Crystal record: CdHgV2O6 (P1)

CdHgV2O6 was built from HgVO3 (P-1) by replacing 50% of the Hg by Cd in an ordered pattern.

How was it computed?
We optimised the atoms and lattice with plane-wave rev-vdW-DF2 in VASP. For comparison we relaxed it with the hybrid HSE06+D3(BJ) (VASP).

Computing times, on virtual CPUs of a shared Intel Xeon server
Method | k-points | One run
rev-vdW-DF2 (VASP) | 7×5×3 | 3.5 min on 2 CPUs
r2SCAN+D3(BJ) (VASP) | 7×5×3 | 6.5 min on 2 CPUs
TASK (VASP) | 7×5×3 | 33 min on 1 CPU
DD-RSH-CAM (VASP) | 4×3×2 | 9.6 min on 16 CPUs
HSE06+D3(BJ) (VASP) | 4×3×2 | 9.1 min on 16 CPUs
One run is the wall time to compute the 10-atom cell from scratch, at fixed geometry with those k-points, plus any analysis of its bands, orbitals and charges, which differs between methods. One run of DD-RSH-CAM (VASP) leaves out the run for its permittivity. Semilocal runs correct the energies, forces and stresses of HSE06+D3(BJ) (VASP) for a coarse k-mesh, and a single run's time leaves them out.

An atom moved by 1.0 Å as the cell relaxed, so its bonds may not be those that it was built with. The cell's proportions changed by 52% as it relaxed. The relaxed crystal lies within 0.1 Å of the higher symmetry Cm. In a test of crystals so near a higher symmetry, about one in twenty had stopped over 1 meV per atom short of its minimum. Spin-orbit coupling is left out of the properties listed below, though the crystal holds Hg. HSE06+D3(BJ) (VASP): In tests on layered crystals, this functional made a layer's own lattice about 1% too small, and put the layers about 3% too close. The HSE06+D3(BJ) k-mesh is coarse, which can put its gap about 0.1 eV off.

Where are the atoms?
data_CdHgV2O6
_symmetry_space_group_name_H-M 'P1'
_symmetry_Int_Tables_number 1
_cell_length_a 3.585
_cell_length_b 5.473
_cell_length_c 8.277
_cell_angle_alpha 95.62
_cell_angle_beta 90.01
_cell_angle_gamma 108.92
loop_
_atom_site_label
_atom_site_fract_x
_atom_site_fract_y
_atom_site_fract_z
O1 0.2199 0.5389 0.0875
O2 0.681 0.4605 0.9092
O3 0.99 0.0754 0.8048
O4 0.9203 0.9437 0.1664
O5 0.2234 0.5455 0.6797
O6 0.718 0.535 0.3368
V1 0.147 0.3922 0.8551
V2 0.764 0.6279 0.1444
Cd1 0.8354 0.7724 0.5855
Hg1 0.5011 0.1084 0.4306

What does the calculation predict?
Method | Band gap (eV) | Formation energy (eV/atom) | Volume per atom (Å³) | Bulk modulus (GPa)
rev-vdW-DF2 | 0.88 | −1.964 | 15.28 | 50
HSE06+D3(BJ) | 1.53 | −1.832 | 14.77 | n/a

In rev-vdW-DF2 the gap is nearly direct; the valence edge is mainly Hg s and O p. Local-orbital LDA+U in the program SIESTA has no result, as its relaxation didn't settle in 14 steps.

What is known of its stability?
At 0 K, rev-vdW-DF2 finds no imaginary vibration at the zone centre.